HfSnS4 (C2/c)

This crystal was built from ZrSnS4 (I-4m2; itself made from SnO2 by substitution) by replacing Zr by Hf, then rearranging the Hf and Sn atoms into a pattern of space group C2/c.

We optimised the atoms and lattice with plane-wave r2SCAN in VASP, keeping the symmetry. For comparison we relaxed it with PBE (VASP) and the machine-learned potential PET-OMAD-S.

Computing times, on virtual CPUs of a shared server
Method | k-points | One run
r2SCAN (VASP) | 3×3×3 | 5.4 min on 8 CPUs
PBE (VASP) | 3×3×3 | 6.9 min on 2 CPUs
SCAN (VASP) | 3×3×3 | 17 min on 2 CPUs
PET-OMAD-S | n/a | under 1 s on 1 CPU
One run is the wall time to compute the 24-atom cell from scratch, at fixed geometry with those k-points, plus any analysis of its bands, orbitals and charges, which differs between methods.

The formation energy's elemental references include the S8 molecule.

Band gap (eV): r2SCAN gives 1.21, PBE gives 0.86
Formation energy (eV/atom): r2SCAN gives −0.995, PBE gives −0.814, PET-OMAD-S gives −0.857
Volume per atom (Å³): r2SCAN gives 24.51, PBE gives 25.30, PET-OMAD-S gives 23.69
Bulk modulus (GPa): PET-OMAD-S gives 38
Harmonic-mean hole mass (m_e): r2SCAN gives 1.51

In r2SCAN the gap is indirect; the valence edge is mainly S p; the conduction edge is mainly S p, Hf d and Sn s.

At 0 K, PET-OMAD-S finds no imaginary vibration at the zone centre.

data_HfSnS4
_symmetry_space_group_name_H-M 'C2/c'
_symmetry_Int_Tables_number 15
_cell_length_a 10.063
_cell_length_b 10.087
_cell_length_c 12.582
_cell_angle_alpha 90
_cell_angle_beta 112.88
_cell_angle_gamma 90
loop_
_atom_site_label
_atom_site_fract_x
_atom_site_fract_y
_atom_site_fract_z
S1 0.0812 0.4095 0.1611
S2 0.0925 0.1599 0.6666
S3 0.2565 0.1189 0.0841
S4 0.1697 0.1277 0.4111
Hf1 0.1784 0.3699 0.3758
Sn1 0.3206 0.3662 0.1248

Hf has 6 S at 2.49 to 2.59 Å; Sn has 6 S at 2.44 to 2.68 Å.